Relaxed structures: GdB6

One point defect at a time was put into GdB6: B vacancy; Gd vacancy; N interstitial. The perfect cell has 28 atoms. Its lattice was held, and the atoms relaxed.

GdB6 (Pm-3m), spin-polarized, relaxed in PBEsol (VASP):
{"group": "Pm-3m", "cell": {"a": 4.089}, "sites": [["B", "6f", 0.1989, 0.5, 0.5], ["Gd", "1a", 0, 0, 0]]}

A neutral B vacancy in GdB6 (Pm-3m), 28-atom cell, spin-polarized, relaxed in PBEsol (VASP):
{"group": "I4mm", "cell": {"a": 8.178, "c": 8.178}, "sites": [["B", "2a", 0, 0, 0.1487], ["B", "2a", 0, 0, 0.3575], ["B", "2a", 0, 0, 0.8395], ["B", "4b", 0, 0.5, 0.1493], ["B", "4b", 0, 0.5, 0.3491], ["B", "8d", 0, 0.1499, 0.508], ["B", "8d", 0, 0.1503, 0.9947], ["B", "8d", 0, 0.3481, 0.4996], ["B", "8d", 0, 0.35, 0.9989], ["Gd", "8c", 0.25, 0.25, 0.2507]]}
